Relaxed structures: Ga2TeSe

Biaxial strain was applied to a sheet of Ga2TeSe in its plane. Positive strain is tensile. Only the atoms relaxed in the strained cells.

A sheet of Ga2TeSe, +1% biaxial strain in its plane, relaxed in PBEsol (GPAW):
4
Lattice="3.9465 0 0 -1.9732 3.4177 0 0 0 17.9089" pbc="T T F"
Te 1.973 1.139 6.529
Ga 0 2.278 7.852
Ga 0 2.278 10.293
Se 1.973 1.139 11.384

A sheet of Ga2TeSe, +2% biaxial strain in its plane, relaxed in PBEsol (GPAW):
4
Lattice="3.9855 0 0 -1.9928 3.4516 0 0 0 17.9089" pbc="T T F"
Te 1.993 1.151 6.547
Ga 0 2.301 7.852
Ga 0 2.301 10.294
Se 1.993 1.151 11.365

A sheet of Ga2TeSe, +3% biaxial strain in its plane, relaxed in PBEsol (GPAW):
4
Lattice="4.0246 0 0 -2.0123 3.4854 0 0 0 17.9089" pbc="T T F"
Te 2.012 1.162 6.566
Ga 0 2.324 7.851
Ga 0 2.324 10.295
Se 2.012 1.162 11.345
